Relaxed structures: Ga4TeSe3

In Ga4TeSe3, one Se atom in 12 (site 2 of 3) was replaced by S, Cl or Br. All runs used one cell of 32 atoms, in which the atoms and the lattice relaxed.

S substituting for Se (site 2 of 3) in Ga4TeSe3 (P3m1), 1 in 12, relaxed in PBE+D3(BJ):
{"group": "P3m1", "cell": {"a": 7.685, "c": 16.2}, "sites": [["Ga", "1a", 0, 0, 0.682], ["Ga", "1a", 0, 0, 0.8322], ["Ga", "1b", "1/3", "2/3", 0.1719], ["Ga", "1b", "1/3", "2/3", 0.3227], ["Ga", "3d", 0.3276, 0.1638, 0.3229], ["Ga", "3d", 0.3319, 0.166, 0.1718], ["Ga", "3d", 0.5001, 0.0003, 0.8319], ["Ga", "3d", 0.5003, 0.0007, 0.6816], ["S", "1a", 0, 0, 0.3845], ["Se", "1a", 0, 0, 0.1003], ["Se", "1b", "1/3", "2/3", 0.9026], ["Se", "3d", 0.0002, 0.5001, 0.3932], ["Se", "3d", 0.3335, 0.1667, 0.9029], ["Se", "3d", 0.5002, 0.0004, 0.1018], ["Te", "1b", "1/3", "2/3", 0.5968], ["Te", "3d", 0.3327, 0.1663, 0.5962]]}

Cl substituting for Se (site 2 of 3) in Ga4TeSe3 (P3m1), 1 in 12, relaxed in PBE+D3(BJ):
{"group": "P3m1", "cell": {"a": 7.744, "c": 16.083}, "sites": [["Cl", "1a", 0, 0, 0.3774], ["Ga", "1a", 0, 0, 0.6831], ["Ga", "1a", 0, 0, 0.8346], ["Ga", "1b", "1/3", "2/3", 0.1712], ["Ga", "1b", "1/3", "2/3", 0.324], ["Ga", "3d", 0, 0.5, 0.834], ["Ga", "3d", 0.3355, 0.1677, 0.1674], ["Ga", "3d", 0.3619, 0.1809, 0.3205], ["Ga", "3d", 0.5001, 0.0002, 0.682], ["Se", "1a", 0, 0, 0.1007], ["Se", "1b", "1/3", "2/3", 0.9047], ["Se", "3d", 0.0036, 0.5018, 0.0991], ["Se", "3d", 0.0037, 0.5018, 0.3982], ["Se", "3d", 0.3332, 0.1666, 0.9047], ["Te", "1b", "1/3", "2/3", 0.5965], ["Te", "3d", 0.3319, 0.1659, 0.5967]]}

Br substituting for Se (site 2 of 3) in Ga4TeSe3 (P3m1), 1 in 12, relaxed in PBE+D3(BJ):
{"group": "P3m1", "cell": {"a": 7.759, "c": 16.1}, "sites": [["Br", "1a", 0, 0, 0.3859], ["Ga", "1a", 0, 0, 0.6831], ["Ga", "1a", 0, 0, 0.8346], ["Ga", "1b", "1/3", "2/3", 0.17], ["Ga", "1b", "1/3", "2/3", 0.323], ["Ga", "3d", 0.0001, 0.5, 0.8342], ["Ga", "3d", 0.0001, 0.5001, 0.6824], ["Ga", "3d", 0.3368, 0.1684, 0.1666], ["Ga", "3d", 0.3661, 0.183, 0.3194], ["Se", "1a", 0, 0, 0.1014], ["Se", "1b", "1/3", "2/3", 0.9046], ["Se", "3d", 0.003, 0.5015, 0.0981], ["Se", "3d", 0.0035, 0.5017, 0.3976], ["Se", "3d", 0.3333, 0.1666, 0.9046], ["Te", "1b", "1/3", "2/3", 0.5968], ["Te", "3d", 0.3326, 0.1663, 0.5973]]}
